Relaxed structures: CrAu6In

One point defect at a time was put into CrAu6In: Cr-on-In antisite; Au-on-In antisite. The perfect cell has 32 atoms. Its lattice was held, and the atoms relaxed.

CrAu6In (P4/mmm), spin-polarized, not the ground state, relaxed in r2SCAN:
{"group": "P4/mmm", "cell": {"a": 4.154, "c": 8.233}, "sites": [["Au", "1c", 0.5, 0.5, 0], ["Au", "1d", 0.5, 0.5, 0.5], ["Au", "4i", 0, 0.5, 0.2418], ["Cr", "1a", 0, 0, 0], ["In", "1b", 0, 0, 0.5]]}

CrAu6In (P4/mmm), spin-polarized, not the ground state, relaxed in PBEsol:
{"group": "P4/mmm", "cell": {"a": 4.118, "c": 8.121}, "sites": [["Au", "1c", 0.5, 0.5, 0], ["Au", "1d", 0.5, 0.5, 0.5], ["Au", "4i", 0, 0.5, 0.2409], ["Cr", "1a", 0, 0, 0], ["In", "1b", 0, 0, 0.5]]}

CrAu6In (P4/mmm), spin-polarized, not the ground state, relaxed in r2SCAN+rVV10:
{"group": "P4/mmm", "cell": {"a": 4.131, "c": 8.179}, "sites": [["Au", "1c", 0.5, 0.5, 0], ["Au", "1d", 0.5, 0.5, 0.5], ["Au", "4i", 0, 0.5, 0.2423], ["Cr", "1a", 0, 0, 0], ["In", "1b", 0, 0, 0.5]]}

A neutral Cr-on-In antisite in CrAu6In (P4/mmm), 32-atom cell, spin-polarized, not the ground state, relaxed in r2SCAN:
{"group": "I4/mmm", "cell": {"a": 8.308, "c": 16.465}, "sites": [["Au", "8f", 0.25, 0.25, 0.25], ["Au", "8h", 0.246, 0.246, 0], ["Au", "16n", 0, 0.2467, 0.1275], ["Au", "16n", 0, 0.2508, 0.3715], ["Cr", "2a", 0, 0, 0], ["Cr", "4d", 0, 0.5, 0.25], ["Cr", "4e", 0, 0, 0.2503], ["In", "2b", 0, 0, 0.5], ["In", "4c", 0, 0.5, 0]]}

A neutral Cr-on-In antisite in CrAu6In (P4/mmm), 32-atom cell, spin-polarized, not the ground state, relaxed in PBEsol:
{"group": "I4/mmm", "cell": {"a": 8.236, "c": 16.242}, "sites": [["Au", "8f", 0.25, 0.25, 0.25], ["Au", "8h", 0.2451, 0.2451, 0], ["Au", "16n", 0, 0.2464, 0.1281], ["Au", "16n", 0, 0.2509, 0.3712], ["Cr", "2a", 0, 0, 0], ["Cr", "4d", 0, 0.5, 0.25], ["Cr", "4e", 0, 0, 0.2506], ["In", "2b", 0, 0, 0.5], ["In", "4c", 0, 0.5, 0]]}

A neutral Cr-on-In antisite in CrAu6In (P4/mmm), 32-atom cell, spin-polarized, not the ground state, relaxed in r2SCAN+rVV10:
{"group": "I4/mmm", "cell": {"a": 8.262, "c": 16.358}, "sites": [["Au", "8f", 0.25, 0.25, 0.25], ["Au", "8h", 0.2462, 0.2462, 0], ["Au", "16n", 0, 0.2469, 0.1274], ["Au", "16n", 0, 0.2508, 0.3716], ["Cr", "2a", 0, 0, 0], ["Cr", "4d", 0, 0.5, 0.25], ["Cr", "4e", 0, 0, 0.2503], ["In", "2b", 0, 0, 0.5], ["In", "4c", 0, 0.5, 0]]}

A neutral Au-on-In antisite in CrAu6In (P4/mmm), 32-atom cell, spin-polarized, not the ground state, relaxed in r2SCAN:
{"group": "I4/mmm", "cell": {"a": 8.308, "c": 16.465}, "sites": [["Au", "2a", 0, 0, 0], ["Au", "8f", 0.25, 0.25, 0.25], ["Au", "8h", 0.2489, 0.2489, 0], ["Au", "16n", 0, 0.2493, 0.1287], ["Au", "16n", 0, 0.2503, 0.3713], ["Cr", "4d", 0, 0.5, 0.25], ["Cr", "4e", 0, 0, 0.25], ["In", "2b", 0, 0, 0.5], ["In", "4c", 0, 0.5, 0]]}

A neutral Au-on-In antisite in CrAu6In (P4/mmm), 32-atom cell, spin-polarized, not the ground state, relaxed in PBEsol:
{"group": "I4/mmm", "cell": {"a": 8.236, "c": 16.242}, "sites": [["Au", "2a", 0, 0, 0], ["Au", "8f", 0.25, 0.25, 0.25], ["Au", "8h", 0.2485, 0.2485, 0], ["Au", "16n", 0, 0.2491, 0.1291], ["Au", "16n", 0, 0.2503, 0.3709], ["Cr", "4d", 0, 0.5, 0.25], ["Cr", "4e", 0, 0, 0.2501], ["In", "2b", 0, 0, 0.5], ["In", "4c", 0, 0.5, 0]]}

A neutral Au-on-In antisite in CrAu6In (P4/mmm), 32-atom cell, spin-polarized, not the ground state, relaxed in r2SCAN+rVV10:
{"group": "I4/mmm", "cell": {"a": 8.262, "c": 16.358}, "sites": [["Au", "2a", 0, 0, 0], ["Au", "8f", 0.25, 0.25, 0.25], ["Au", "8h", 0.249, 0.249, 0], ["Au", "16n", 0, 0.2493, 0.1285], ["Au", "16n", 0, 0.2503, 0.3714], ["Cr", "4d", 0, 0.5, 0.25], ["Cr", "4e", 0, 0, 0.25], ["In", "2b", 0, 0, 0.5], ["In", "4c", 0, 0.5, 0]]}
